Trigonal FeRhNi2 from first principles

This crystal was modelled from FePtNi2 (P3m1; itself made from Ni by substitution) by replacing Pt by Rh.

Method
We optimised the atoms and lattice with plane-wave PBE in Quantum ESPRESSO, keeping the symmetry. For comparison we relaxed it with the machine-learned potential MACE-MPA-0.

Computing times, on virtual CPUs of a shared server
Method | k-points | One run
PBE (Quantum ESPRESSO) | 16×16×5 | 3.5 min on 8 CPUs
r2SCAN (VASP) | 16×16×5 | not given
MACE-MPA-0 | n/a | under 1 s on 1 CPU
One run is the wall time to compute the 4-atom cell from scratch, at fixed geometry with those k-points, plus any analysis of its bands, orbitals and charges, which differs between methods.

The plasma energy is the unscreened one, from the bands' slopes on the Fermi surface, which was sampled on a fine grid of its own, and not on the k-mesh. It is not the plasmon's energy, which is shifted by transitions between bands. Among metals that have been measured, Drude fits to optical data mostly come within 10% of such values for simple and noble metals. They are up to about 40% lower for transition metals and their compounds, and lower still for strongly correlated ones. The mean over directions is a root mean square. The spins were started parallel, and another order may lie lower.

Structure
data_FeRhNi2
_symmetry_space_group_name_H-M 'P3m1'
_symmetry_Int_Tables_number 156
_cell_length_a 2.608
_cell_length_b 2.608
_cell_length_c 8.275
_cell_angle_alpha 90
_cell_angle_beta 90
_cell_angle_gamma 120
loop_
_atom_site_label
_atom_site_fract_x
_atom_site_fract_y
_atom_site_fract_z
Fe1 0.6667 0.3333 0.8845
Ni1 0.3333 0.6667 0.1256
Ni2 0.6667 0.3333 0.3661
Rh1 0.3333 0.6667 0.6238

Properties
Property | PBE | MACE-MPA-0
Formation energy (eV/atom) | 0.043 | 0.063
Spin moment per atom (μB) | 1.19 | n/a
Volume per atom (Å³) | 12.19 | 12.35
Drude plasma energy (mean over directions), in eV | 5.23 | n/a

It has no band gap in PBE, and the states at the Fermi level are mainly Ni d and Rh d.

Stability
At 0 K, MACE-MPA-0 finds no imaginary vibration in a supercell of 64 atoms. In PBE it is unstable against its elements.